Relaxed structures: RuAl

In RuAl, every Al atom was replaced by Si, Ti, Ta or Ir. Each began in the structure of RuAl, and the atoms and the lattice relaxed within its symmetry.

RuTa (Pm-3m), unstable to distortion according to a learned potential, relaxed in PBE (VASP):
{"group": "Pm-3m", "cell": {"a": 3.174}, "sites": [["Ru", "1b", 0.5, 0.5, 0.5], ["Ta", "1a", 0, 0, 0]]}

RuIr (Pm-3m), spin-polarized, unstable to distortion according to a learned potential, relaxed in PBE (VASP):
{"group": "Pm-3m", "cell": {"a": 3.088}, "sites": [["Ir", "1a", 0, 0, 0], ["Ru", "1b", 0.5, 0.5, 0.5]]}

RuIr (Pm-3m), spin-polarized, unstable to distortion according to a learned potential, relaxed in r2SCAN+rVV10 (VASP) (doubtful):
{"group": "Pm-3m", "cell": {"a": 3.081}, "sites": [["Ir", "1a", 0, 0, 0], ["Ru", "1b", 0.5, 0.5, 0.5]]}

RuIr (Pm-3m), held on the lattice of RuAl, spin-polarized, relaxed in PBE (VASP):
{"group": "Pm-3m", "cell": {"a": 3.003}, "sites": [["Ir", "1a", 0, 0, 0], ["Ru", "1b", 0.5, 0.5, 0.5]]}
